Crystal record: TaNbW2 (Imm2)

The starting structure is that of Nb (Im-3m), with 1/2 of the Nb replaced by W and 1/4 of the Nb replaced by Ta in one ordered arrangement.

We optimised the atoms and lattice with plane-wave r2SCAN in our DFT code, keeping the symmetry. For comparison we relaxed it with PBEsol (our DFT code).

Computing times, on virtual CPUs of a shared AMD EPYC server
Method | k-points | One run
r2SCAN (our DFT code) | 11×11×11 | 66 s on 1 CPU
PBEsol (our DFT code) | 11×11×11 | 56 s on 1 CPU
TASK (VASP) | 11×11×11 | not given
MS2 (VASP) | 11×11×11 | not given
HSE06 (our DFT code) | 9×9×9 | 73 s on 4 CPUs
PBEsol+DMFT (w2dynamics) | 12×12×12 | not given
One run is the wall time to compute the 4-atom cell from scratch, at fixed geometry with those k-points, plus any analysis of its bands, orbitals and charges, which differs between methods. DMFT's k-points and times are for primitive cells, which can have fewer atoms, and one run covers its bands and all the iterations of its loop.

The plasma energy is the unscreened one, from the bands' slopes on the Fermi surface, which was sampled on a fine grid of its own, and not on the k-mesh. It is not the plasmon's energy, which is shifted by transitions between bands. Among metals that have been measured, Drude fits to optical data mostly come within 10% of such values for simple and noble metals. They are up to about 40% lower for transition metals and their compounds, and lower still for strongly correlated ones. The mean over directions is a root mean square. Spin-orbit coupling can matter with Ta and W: in tests on metals with 5d elements, it lowered the plasma energy by 5% typically and 17% at most. The resistivity is only the part that phonons cause in a perfect, ordered crystal, by the Boltzmann equation with harmonic phonons and no thermal expansion. In tests, half of 74 compounds measured 1.1 to 2 times r2SCAN's value, or 1.2 to 2.1 times PBEsol's, in part from their defects. A quarter measured more, carbides often several times as much, and a few about a third less than was computed. Spin-orbit coupling is left out, and can matter with Ta or W: in tests with Ta, W, Re, Ir and Pt, leaving it out put the resistivity 4 to 36% low. The mean over directions is the inverse of the mean conductivity, and is near a polycrystal's value.

data_TaNbW2
_symmetry_space_group_name_H-M 'Imm2'
_symmetry_Int_Tables_number 44
_cell_length_a 3.219
_cell_length_b 4.541
_cell_length_c 9.209
_cell_angle_alpha 90
_cell_angle_beta 90
_cell_angle_gamma 90
loop_
_atom_site_label
_atom_site_fract_x
_atom_site_fract_y
_atom_site_fract_z
Nb1 0 0 0.9954
Ta1 0.5 0 0.2536
W1 0 0 0.5054
W2 0 0.5 0.2457

Formation energy (eV/atom): r2SCAN gives −0.076, PBEsol gives −0.081
Volume per atom (Å³): r2SCAN gives 16.83, PBEsol gives 16.51
Resistivity from phonons at 300 K (mean over directions), in μΩ cm: r2SCAN gives 7.6, PBEsol gives 5.9
Drude plasma energy (mean over directions), in eV: r2SCAN gives 6.82, PBEsol gives 7.13

It has no band gap in r2SCAN, and the states at the Fermi level are mainly W d, Nb d and Ta d. It has none in HSE06 either. Dynamical mean-field theory (PBEsol+DMFT in w2dynamics; U = 3 eV and J = 0.48 eV on Nb d) describes the paramagnet at 600 K. Such results depend on U and J. The paramagnet is a Fermi liquid. It has a mass enhancement of 1.0 and no large unscreened d moment.

At 0 K, r2SCAN finds no imaginary vibration in a supercell of 256 atoms.